Relaxed structures: NbW2Al6

In NbW2Al6, every Al atom was replaced by Si, Ga or Ge. Each began in the structure of NbW2Al6, and the atoms and the lattice relaxed within its symmetry.

NbW2Ga6 (C222), held on the lattice of NbW2Al6, relaxed in PBEsol:
{"group": "C222", "cell": {"a": 4.872, "b": 8.443, "c": 6.814}, "sites": [["Ga", "4h", 0, 0.1702, 0.5], ["Ga", "8l", 0.2466, 0.413, 0.8393], ["Nb", "2c", 0, 0.5, 0.5], ["W", "4k", 0.25, 0.25, 0.1729]]}
